Relaxed structures: C10H16O5

Hydrostatic pressure was applied to C10H16O5. The atoms and the lattice relaxed at each pressure.

C10H16O5 (P1), relaxed in rVV10:
31
Lattice="5.8829 -0.0225 -0.1046 2.3198 6.3023 -0.0139 2.1102 1.408 6.7302" pbc="T T T"
H 4.01 1.88 0.048
H 2.739 4.017 0.118
H 6.397 2.745 0.213
C 5.516 3.398 0.288
C 4.292 2.641 0.789
H 4.847 6.13 0.779
C 3.129 3.6 1.056
O 5.934 4.395 1.253
H 2.306 3.073 1.553
C 4.93 5.377 1.577
H 4.56 2.117 1.715
C 3.567 4.757 1.935
H 2.797 5.549 1.947
C 5.358 6.015 2.904
O 2.476 1.031 3.004
H 6.45 6.02 3.042
H 5.822 1.536 3.319
O 3.774 4.268 3.301
H 6.77 3.016 3.642
C 6.506 2.023 4.026
C 4.606 5.182 3.974
C 1.874 1.205 4.3
H 5.237 4.635 4.682
O 3.819 6.157 4.7
H 5.993 2.14 4.989
H 3.182 2.775 4.974
C 2.868 1.778 5.305
H 8.166 5.66 5.33
H 6.06 7.419 5.373
O 7.319 5.386 5.761
H 2.392 1.849 6.293

C10H16O5 (P1), at 0.5 GPa, relaxed in rVV10 (doubtful):
31
Lattice="5.8084 -0.0395 -0.1256 2.2717 6.1912 -0.0262 2.0547 1.3741 6.7075" pbc="T T T"
H 3.919 1.78 0.024
H 2.655 3.925 0.083
H 6.305 2.644 0.179
C 5.425 3.297 0.257
C 4.203 2.545 0.761
H 4.769 6.04 0.76
C 3.042 3.507 1.021
O 5.849 4.294 1.218
H 2.22 2.983 1.519
C 4.85 5.278 1.55
H 4.469 2.026 1.69
C 3.483 4.662 1.899
H 2.715 5.455 1.913
C 5.278 5.9 2.884
O 2.462 1.033 3.002
H 6.37 5.89 3.024
H 5.744 1.564 3.258
O 3.682 4.163 3.262
H 6.707 3.02 3.637
C 4.512 5.07 3.945
C 6.42 2.022 3.99
C 1.847 1.204 4.292
H 5.133 4.521 4.658
O 3.719 6.048 4.661
H 5.889 2.123 4.944
H 3.171 2.743 5.001
C 2.838 1.747 5.315
H 8.014 5.534 5.278
H 5.969 7.261 5.37
O 7.17 5.25 5.708
H 2.35 1.812 6.298

C10H16O5 (P1), at 0.5 GPa, relaxed in r2SCAN+D3(BJ):
31
Lattice="5.8278 -0.0462 -0.0898 2.2721 6.1949 -0.0248 2.1008 1.3595 6.6881" pbc="T T T"
H 3.94 1.813 0.048
H 2.699 3.954 0.103
H 6.308 2.658 0.206
C 5.439 3.314 0.29
C 4.22 2.568 0.783
H 4.804 6.021 0.773
C 3.072 3.531 1.036
O 5.858 4.288 1.247
H 2.245 3.02 1.524
C 4.88 5.269 1.562
H 4.475 2.053 1.708
C 3.522 4.667 1.919
H 2.768 5.464 1.943
C 5.3 5.898 2.883
O 2.48 1.004 2.995
H 6.383 5.89 3.031
H 5.807 1.543 3.274
O 3.729 4.163 3.256
H 6.774 2.979 3.665
C 4.533 5.07 3.936
C 6.478 1.988 4.006
C 1.869 1.168 4.266
O 3.731 6.036 4.616
H 5.144 4.532 4.657
H 5.95 2.082 4.953
H 3.19 2.683 4.988
C 2.852 1.694 5.291
H 8.065 5.532 5.313
H 5.972 7.21 5.345
O 7.234 5.257 5.743
H 2.364 1.753 6.265

C10H16O5 (P1), at 1 GPa, relaxed in rVV10 (doubtful):
31
Lattice="5.7488 -0.0678 -0.1528 2.2176 6.0757 -0.0348 1.9956 1.3429 6.6956" pbc="T T T"
H 3.844 1.686 -0.015
H 2.583 3.831 0.047
H 6.224 2.55 0.145
C 5.347 3.204 0.227
C 4.126 2.449 0.724
H 4.698 5.942 0.757
C 2.966 3.409 0.985
O 5.77 4.191 1.197
H 2.144 2.885 1.48
C 4.772 5.171 1.537
H 4.388 1.927 1.652
C 3.403 4.556 1.873
H 2.637 5.351 1.888
C 5.198 5.778 2.878
O 2.453 1.031 3.009
H 6.288 5.754 3.028
H 5.681 1.56 3.186
O 3.594 4.045 3.231
H 6.647 2.999 3.624
C 6.339 1.997 3.946
C 4.414 4.948 3.925
C 1.815 1.197 4.285
H 5.023 4.399 4.648
O 3.607 5.928 4.622
H 5.781 2.083 4.886
H 3.136 2.716 5.046
H 7.877 5.415 5.237
C 2.791 1.717 5.333
H 5.861 7.109 5.382
O 7.033 5.135 5.671
H 2.285 1.766 6.307

C10H16O5 (P1), at 1 GPa, relaxed in r2SCAN+D3(BJ):
31
Lattice="5.7572 -0.0789 -0.1282 2.2086 6.0601 -0.0415 2.0238 1.3187 6.6766" pbc="T T T"
H 3.85 1.702 -0.006
H 2.611 3.842 0.054
H 6.212 2.544 0.158
C 5.347 3.202 0.249
C 4.127 2.453 0.734
H 4.725 5.907 0.763
C 2.981 3.415 0.986
O 5.767 4.164 1.216
H 2.155 2.902 1.472
C 4.791 5.143 1.541
H 4.378 1.935 1.657
C 3.427 4.543 1.878
H 2.677 5.342 1.903
C 5.205 5.751 2.874
O 2.466 0.999 3.007
H 6.286 5.727 3.033
H 5.726 1.527 3.18
O 3.618 4.026 3.212
H 6.689 2.949 3.626
C 6.376 1.956 3.94
C 4.414 4.925 3.908
C 1.826 1.159 4.263
H 5.009 4.383 4.638
O 3.605 5.893 4.575
H 5.819 2.037 4.871
H 3.131 2.658 5.043
C 2.786 1.665 5.318
H 7.898 5.382 5.261
H 5.84 7.044 5.36
O 7.066 5.115 5.697
H 2.277 1.704 6.282

C10H16O5 (P1), at 2 GPa, relaxed in rVV10:
31
Lattice="5.662 -0.1013 -0.1948 2.146 5.9199 -0.0439 1.9075 1.3077 6.6701" pbc="T T T"
H 3.753 1.565 -0.075
H 2.485 3.706 0
H 6.118 2.438 0.083
C 5.243 3.089 0.18
C 4.029 2.323 0.671
H 4.604 5.823 0.755
C 2.868 3.278 0.935
O 5.669 4.063 1.16
H 2.052 2.747 1.43
C 4.67 5.035 1.518
H 4.293 1.798 1.596
C 3.298 4.418 1.834
H 2.532 5.213 1.849
C 5.092 5.615 2.872
O 2.438 1.029 3.024
H 6.18 5.573 3.034
H 5.562 1.498 3.091
O 3.47 3.894 3.188
H 6.516 2.944 3.524
C 6.202 1.949 3.857
C 4.286 4.783 3.899
C 1.762 1.19 4.28
H 4.878 4.227 4.628
O 3.477 5.763 4.591
H 5.625 2.045 4.784
H 3.031 2.715 5.113
H 7.68 5.261 5.165
C 2.699 1.703 5.363
H 5.708 6.953 5.403
O 6.834 5.003 5.611
H 2.169 1.714 6.325

C10H16O5 (P1), at 2 GPa, relaxed in r2SCAN+D3(BJ):
31
Lattice="5.6558 -0.1075 -0.1724 2.1363 5.9017 -0.0514 1.9288 1.2841 6.6387" pbc="T T T"
H 3.743 1.585 -0.073
H 2.498 3.718 0.01
H 6.095 2.427 0.098
C 5.232 3.083 0.2
C 4.018 2.328 0.675
H 4.619 5.782 0.754
C 2.871 3.284 0.936
O 5.655 4.032 1.177
H 2.052 2.765 1.423
C 4.681 5.005 1.517
H 4.269 1.8 1.592
C 3.315 4.403 1.838
H 2.564 5.203 1.866
C 5.091 5.589 2.86
O 2.443 1 3.012
H 6.171 5.547 3.027
H 5.593 1.485 3.071
O 3.495 3.871 3.165
H 6.542 2.909 3.532
C 6.221 1.918 3.846
C 4.282 4.762 3.876
C 1.767 1.155 4.246
O 3.465 5.73 4.531
H 4.863 4.217 4.614
H 5.637 2.003 4.76
H 3.029 2.656 5.09
H 7.687 5.232 5.177
C 2.693 1.652 5.333
H 5.681 6.882 5.368
O 6.854 4.978 5.62
H 2.16 1.66 6.285
